Tetragonal Ba4Hf2TiNbO12 from first principles

This crystal was modelled from Pb2ZrTiO6 (Pmmm; itself made from PbTiO3 by substitution) by replacing Zr by Hf, then replacing Pb by Ba, then replacing 50% of the Ti by Nb in an ordered pattern.

Method
Structure relaxed by r2SCAN in our DFT code. Relaxed separately: PBE (our DFT code) and the machine-learned potential SevenNet-0.

Computing times, on virtual CPUs of a shared Intel Xeon (Granite Rapids) server
Method | k-points | One run
r2SCAN (our DFT code) | 6×6×6 | 2.8 min on 1 CPU
r2SCAN (VASP) | 6×6×6 | not given
PBE (our DFT code) | 6×6×6 | 55 s on 1 CPU
r2SCAN (our DFT code, second run) | 6×6×6 | 2.1 min on 1 CPU
SevenNet-0 | n/a | under 1 s on 1 CPU
One run is the wall time to compute the 20-atom cell from scratch, at fixed geometry with those k-points, plus any analysis of its bands, orbitals and charges, which differs between methods.

The density of states is a broadened average over interpolated bands, and can be 20% or more from the value at the Fermi level itself. The orbitals' densities at the program's own Fermi level add up to more than the r2SCAN density of states. Two such values in three are over 10% too low, and some by half.

Structure
The crystal is tetragonal (I4/mmm). Its primitive cell in POSCAR format:
Ba4Hf2TiNbO12
1.0
-4.1238 0 -4.1238
4.1238 0 -4.1238
0 -8.2065 4.1238
O Nb Ti Hf Ba
12 1 1 2 4
Direct
0.249 0.749 0
0.751 0.251 0
0.3793 0.8793 0.7587
0.8778 0.3778 0.7555
0.751 0.749 0
0.249 0.251 0
0.5 0 0.5
0 0.5 0.5
0.1222 0.6222 0.2445
0.6207 0.1207 0.2413
0 0 0.5
0.5 0.5 0.5
0 0.5 0
0.5 0 0
0.2524 0.7524 0.5048
0.7476 0.2476 0.4952
0.3784 0.3784 0.7567
0.8784 0.8784 0.7567
0.1216 0.1216 0.2433
0.6216 0.6216 0.2433

Stability
At 0 K, SevenNet-0 finds no imaginary vibration in a supercell of 80 atoms. Its r2SCAN energy of mixing from Ba2HfTiO6 and Ba2HfNbO6 in the P4/mmm structure is −11 meV/atom.

Properties
Property | Method and value
Formation energy (eV/atom) | r2SCAN gives −3.451, PBE gives −3.140, SevenNet-0 gives −3.192
Volume per atom (Å³) | r2SCAN gives 13.96, PBE gives 14.22, SevenNet-0 gives 14.33
Bulk modulus (GPa) | SevenNet-0 gives 153
Density of states within 0.4 eV of E_F (states/eV per atom) | r2SCAN gives 0.15, PBE gives 0.15

It has no band gap in r2SCAN, and the states at the Fermi level are mainly Ti d and Nb d.